Crystal record: TiZr3Se4Te4 (P3m1)

This crystal was modelled from SnPt3Se4Te4 (P3m1; itself made from PtSe2 by substitution) by replacing Sn by Ti, then replacing Pt by Zr.

How was it computed?
The geometry is from PBE+D3(BJ) (GPAW, 550 eV cutoff) under symmetry constraints.

Computing times, on virtual CPUs of a shared server
Method | k-points | One run
PBE+D3(BJ) (GPAW) | 9×9×2 | 2.5 min on 8 CPUs
One run is the wall time to compute the 12-atom cell from scratch, at fixed geometry with those k-points, plus any analysis of its bands, orbitals and charges, which differs between methods.

The density of states is a broadened average over interpolated bands, and can be 20% or more from the value at the Fermi level itself.

Where are the atoms?
Trigonal, P3m1 (No. 156), with a = 3.747 Å, c = 24.955 Å
Se 1c (2/3, 1/3, 0.3183), 1b (1/3, 2/3, 0.6847), 1c (2/3, 1/3, 0.5720), 1c (2/3, 1/3, 0.8124)
Ti 1a (0, 0, 0.9952)
Te 1b (1/3, 2/3, 0.1794), 1c (2/3, 1/3, 0.0637), 1b (1/3, 2/3, 0.4333), 1b (1/3, 2/3, 0.9267)
Zr 1a (0, 0, 0.2559), 1a (0, 0, 0.5102), 1a (0, 0, 0.7483)

What does the calculation predict?
Method | Formation energy (eV/atom) | Volume per atom (Å³) | Density of states within 0.4 eV of E_F (states/eV per atom)
PBE+D3(BJ) | −1.070 | 25.29 | 0.32

It has no band gap in PBE+D3(BJ), and the states at the Fermi level are mainly Zr d, Ti d and Te p.